Computed properties of YAlGa (Cmcm)

YAlGa was derived from YAlGe (Cmcm) by replacing Ge by Ga.

Method
The geometry is from PBEsol (GPAW, 550 eV cutoff) under symmetry constraints. Values from the machine-learned potential SevenNet-l3i5 follow a separate relaxation.

Computing times, on virtual CPUs of a shared server
Method | k-points | One run
PBEsol (GPAW) | 10×10×6 | 2.8 min on 2 CPUs
SevenNet-l3i5 | n/a | under 1 s on 1 CPU
One run is the wall time to compute the 6-atom cell from scratch, at fixed geometry with those k-points, plus any analysis of its bands, orbitals and charges, which differs between methods.

The density of states is a broadened average over interpolated bands, and can be 20% or more from the value at the Fermi level itself.

Structure
data_YAlGa
_symmetry_space_group_name_H-M 'Cmcm'
_symmetry_Int_Tables_number 63
_cell_length_a 4.027
_cell_length_b 10.471
_cell_length_c 5.764
_cell_angle_alpha 90
_cell_angle_beta 90
_cell_angle_gamma 90
loop_
_atom_site_label
_atom_site_fract_x
_atom_site_fract_y
_atom_site_fract_z
Al1 0 0 0
Ga1 0 0.3971 0.25
Y1 0 0.6938 0.25

Properties
Method | Formation energy (eV/atom) | Volume per atom (Å³) | Bulk modulus (GPa) | Density of states at E_F (states/eV per atom)
PBEsol | −0.599 | 20.25 | n/a | 0.47
SevenNet-l3i5 | −0.576 | 20.93 | 70 | n/a

It has no band gap in PBEsol, and the states at the Fermi level are mainly Y d and Ga p.

Stability
At 0 K, SevenNet-l3i5 finds no imaginary vibration in a supercell of 48 atoms.